Relaxed structures: KZrO3

In KZrO3, a fraction x of the K atoms was replaced by Na. Every composition used one cell of 10 atoms with 2 of these sites, and the atoms and the lattice relaxed.

KZrO3 (C2/m), relaxed in r2SCAN (our DFT code):
{"group": "C2/m", "cell": {"a": 11.127, "b": 4.15, "c": 7.231, "beta": 119.81}, "sites": [["K", "4i", 0.132, 0, 0.4572], ["O", "4i", 0.063, 0.5, 0.6026], ["O", "4i", 0.0998, 0.5, 0.1973], ["O", "4i", 0.1604, 0, 0.9403], ["Zr", "4i", 0.1158, 0.5, 0.9329]]}

KZrO3 (C2/m), relaxed in TM (VASP):
{"group": "C2/m", "cell": {"a": 11.065, "b": 4.175, "c": 7.231, "beta": 119.93}, "sites": [["K", "4i", 0.1304, 0, 0.4537], ["O", "4i", 0.0652, 0.5, 0.6037], ["O", "4i", 0.101, 0.5, 0.1999], ["O", "4i", 0.1587, 0, 0.9405], ["Zr", "4i", 0.1164, 0.5, 0.9341]]}

KZrO3 (C2/m), relaxed in r2SCAN+D3(BJ) (our DFT code):
{"group": "C2/m", "cell": {"a": 11.073, "b": 4.145, "c": 7.203, "beta": 119.89}, "sites": [["K", "4i", 0.1322, 0, 0.4568], ["O", "4i", 0.0636, 0.5, 0.6025], ["O", "4i", 0.1004, 0.5, 0.1987], ["O", "4i", 0.1598, 0, 0.9401], ["Zr", "4i", 0.1159, 0.5, 0.9328]]}

KZrO3 (C2/m), relaxed in LDA (SIESTA):
{"group": "C2/m", "cell": {"a": 11.006, "b": 4.109, "c": 7.083, "beta": 119.98}, "sites": [["K", "4i", 0.1318, 0, 0.4574], ["O", "4i", 0.0641, 0.5, 0.6024], ["O", "4i", 0.1004, 0.5, 0.2031], ["O", "4i", 0.1599, 0, 0.9402], ["Zr", "4i", 0.1164, 0.5, 0.9337]]}

KNaZr2O6 (Cm), unstable to distortion according to a learned potential, relaxed in PBEsol (our DFT code):
{"group": "Cm", "cell": {"a": 11.128, "b": 4.061, "c": 7.055, "beta": 119.13}, "sites": [["K", "2a", 0.3528, 0.5, 0.5378], ["Na", "2a", 0.1072, 0, 0.4451], ["O", "2a", 0.0777, 0.5, 0.5981], ["O", "2a", 0.1005, 0.5, 0.2057], ["O", "2a", 0.1645, 0, 0.9439], ["O", "2a", 0.3412, 0.5, 0.0632], ["O", "2a", 0.4063, 0, 0.7998], ["O", "2a", 0.4447, 0, 0.4036], ["Zr", "2a", 0.118, 0.5, 0.934], ["Zr", "2a", 0.387, 0, 0.0688]]}

KNaZr2O6 (Cm), unstable to distortion according to a learned potential, relaxed in rev-vdW-DF2 (VASP):
{"group": "Cm", "cell": {"a": 11.147, "b": 4.092, "c": 7.138, "beta": 119.99}, "sites": [["K", "2a", 0.3552, 0.5, 0.5364], ["Na", "2a", 0.1154, 0, 0.4559], ["O", "2a", 0.0808, 0.5, 0.5997], ["O", "2a", 0.1009, 0.5, 0.2056], ["O", "2a", 0.1609, 0, 0.9426], ["O", "2a", 0.3403, 0.5, 0.0611], ["O", "2a", 0.4017, 0, 0.7962], ["O", "2a", 0.4429, 0, 0.4013], ["Zr", "2a", 0.116, 0.5, 0.9334], ["Zr", "2a", 0.3859, 0, 0.0679]]}

KNaZr2O6 (Cm), unstable to distortion according to a learned potential, relaxed in r2SCAN+D3(BJ) (our DFT code):
{"group": "Cm", "cell": {"a": 11.091, "b": 4.069, "c": 7.094, "beta": 119.77}, "sites": [["K", "2a", 0.3537, 0.5, 0.5361], ["Na", "2a", 0.1113, 0, 0.4534], ["O", "2a", 0.0808, 0.5, 0.5989], ["O", "2a", 0.1012, 0.5, 0.2051], ["O", "2a", 0.1615, 0, 0.9407], ["O", "2a", 0.3413, 0.5, 0.0644], ["O", "2a", 0.4026, 0, 0.7971], ["O", "2a", 0.4448, 0, 0.4031], ["Zr", "2a", 0.1163, 0.5, 0.9326], ["Zr", "2a", 0.3866, 0, 0.0687]]}

KNaZr2O6 (Cm), unstable to distortion according to a learned potential, relaxed in HSE06 (our DFT code):
{"group": "Cm", "cell": {"a": 11.161, "b": 4.046, "c": 7.091, "beta": 118.38}, "sites": [["K", "2a", 0.3458, 0.5, 0.5371], ["Na", "2a", 0.0991, 0, 0.4418], ["O", "2a", 0.079, 0.5, 0.596], ["O", "2a", 0.0999, 0.5, 0.2005], ["O", "2a", 0.1676, 0, 0.9417], ["O", "2a", 0.3424, 0.5, 0.067], ["O", "2a", 0.4104, 0, 0.8058], ["O", "2a", 0.4476, 0, 0.4071], ["Zr", "2a", 0.1188, 0.5, 0.9318], ["Zr", "2a", 0.3895, 0, 0.0712]]}

KNaZr2O6 (Cm), unstable to distortion according to a learned potential, relaxed in LDA (SIESTA):
{"group": "Cm", "cell": {"a": 11.016, "b": 4.05, "c": 6.982, "beta": 120.19}, "sites": [["K", "2a", 0.3584, 0.5, 0.5357], ["Na", "2a", 0.1188, 0, 0.4558], ["O", "2a", 0.079, 0.5, 0.5992], ["O", "2a", 0.1008, 0.5, 0.2106], ["O", "2a", 0.1602, 0, 0.9432], ["O", "2a", 0.3396, 0.5, 0.0611], ["O", "2a", 0.4005, 0, 0.7914], ["O", "2a", 0.4423, 0, 0.4019], ["Zr", "2a", 0.1159, 0.5, 0.9344], ["Zr", "2a", 0.3845, 0, 0.0668]]}

NaZrO3 (C2/m), unstable to distortion according to a learned potential, relaxed in PBEsol (our DFT code):
{"group": "C2/m", "cell": {"a": 11.048, "b": 4.032, "c": 7.013, "beta": 122.22}, "sites": [["Na", "4i", 0.1371, 0, 0.4749], ["O", "4i", 0.0719, 0.5, 0.5992], ["O", "4i", 0.1052, 0.5, 0.2195], ["O", "4i", 0.1596, 0, 0.946], ["Zr", "4i", 0.1142, 0.5, 0.9346]]}

NaZrO3 (C2/m), unstable to distortion according to a learned potential, relaxed in r2SCAN+D3(BJ) (our DFT code):
{"group": "C2/m", "cell": {"a": 11.012, "b": 4.036, "c": 7.036, "beta": 122.82}, "sites": [["Na", "4i", 0.1373, 0, 0.4756], ["O", "4i", 0.0741, 0.5, 0.5989], ["O", "4i", 0.1076, 0.5, 0.221], ["O", "4i", 0.1575, 0, 0.9416], ["Zr", "4i", 0.1133, 0.5, 0.9331]]}

NaZrO3 (C2/m), unstable to distortion according to a learned potential, relaxed in HSE06 (our DFT code):
{"group": "C2/m", "cell": {"a": 11.053, "b": 4.021, "c": 7.058, "beta": 122.02}, "sites": [["Na", "4i", 0.14, 0, 0.4845], ["O", "4i", 0.0715, 0.5, 0.5968], ["O", "4i", 0.1051, 0.5, 0.2151], ["O", "4i", 0.1594, 0, 0.9395], ["Zr", "4i", 0.1125, 0.5, 0.9309]]}

NaZrO3 (C2/m), unstable to distortion according to a learned potential, relaxed in LDA (SIESTA):
{"group": "C2/m", "cell": {"a": 10.964, "b": 4.015, "c": 6.925, "beta": 122.72}, "sites": [["Na", "4i", 0.1364, 0, 0.4706], ["O", "4i", 0.0736, 0.5, 0.5995], ["O", "4i", 0.1064, 0.5, 0.2246], ["O", "4i", 0.1591, 0, 0.948], ["Zr", "4i", 0.1149, 0.5, 0.9362]]}
